Relaxed structures: Lu2CCl2

Hydrostatic pressure was applied to Lu2CCl2. The atoms and the lattice relaxed at each pressure.

Lu2CCl2 (R-3m), relaxed in HSE06+D3 (VASP):
{"group": "R-3m", "cell": {"a": 3.604, "c": 27.632}, "sites": [["C", "3a", 0, 0, 0], ["Cl", "6c", 0, 0, 0.2241], ["Lu", "6c", 0, 0, 0.3802]]}

Lu2CCl2 (R-3m), at 1 GPa, relaxed in HSE06+D3 (VASP):
{"group": "R-3m", "cell": {"a": 3.59, "c": 27.004}, "sites": [["C", "3a", 0, 0, 0], ["Cl", "6c", 0, 0, 0.2217], ["Lu", "6c", 0, 0, 0.3812]]}

Lu2CCl2 (R-3m), at 1 GPa, relaxed in rev-vdW-DF2 (VASP):
{"group": "R-3m", "cell": {"a": 3.567, "c": 26.684}, "sites": [["C", "3a", 0, 0, 0], ["Cl", "6c", 0, 0, 0.2203], ["Lu", "6c", 0, 0, 0.3817]]}

Lu2CCl2 (R-3m), at 1 GPa, relaxed in r2SCAN+D3(BJ) (VASP):
{"group": "R-3m", "cell": {"a": 3.572, "c": 26.691}, "sites": [["C", "3a", 0, 0, 0], ["Cl", "6c", 0, 0, 0.2206], ["Lu", "6c", 0, 0, 0.3817]]}

Lu2CCl2 (R-3m), at 2 GPa, relaxed in HSE06+D3 (VASP):
{"group": "R-3m", "cell": {"a": 3.577, "c": 26.605}, "sites": [["C", "3a", 0, 0, 0], ["Cl", "6c", 0, 0, 0.2202], ["Lu", "6c", 0, 0, 0.3819]]}

Lu2CCl2 (started in R-3m), at 2 GPa, relaxed in rev-vdW-DF2 (VASP):
{"group": "C2/m", "cell": {"a": 6.157, "b": 3.554, "c": 9.027, "beta": 103.15}, "sites": [["C", "2a", 0, 0, 0], ["Cl", "4i", 0.2191, 0, 0.6575], ["Lu", "4i", 0.1178, 0.5, 0.8534]]}

Lu2CCl2 (started in R-3m), at 2 GPa, relaxed in r2SCAN+D3(BJ) (VASP):
{"group": "C2/m", "cell": {"a": 6.165, "b": 3.56, "c": 9.015, "beta": 103.13}, "sites": [["C", "2a", 0, 0, 0], ["Cl", "4i", 0.2196, 0, 0.6578], ["Lu", "4i", 0.1179, 0.5, 0.853]]}

Lu2CCl2 (R-3m), at 3 GPa, relaxed in HSE06+D3 (VASP):
{"group": "R-3m", "cell": {"a": 3.565, "c": 26.304}, "sites": [["C", "3a", 0, 0, 0], ["Cl", "6c", 0, 0, 0.2191], ["Lu", "6c", 0, 0, 0.3824]]}

Lu2CCl2 (R-3m), at 3 GPa, relaxed in rev-vdW-DF2 (VASP):
{"group": "R-3m", "cell": {"a": 3.542, "c": 26.123}, "sites": [["C", "3a", 0, 0, 0], ["Cl", "6c", 0, 0, 0.2183], ["Lu", "6c", 0, 0, 0.3826]]}

Lu2CCl2 (R-3m), at 3 GPa, relaxed in r2SCAN+D3(BJ) (VASP):
{"group": "R-3m", "cell": {"a": 3.548, "c": 26.104}, "sites": [["C", "3a", 0, 0, 0], ["Cl", "6c", 0, 0, 0.2184], ["Lu", "6c", 0, 0, 0.3827]]}
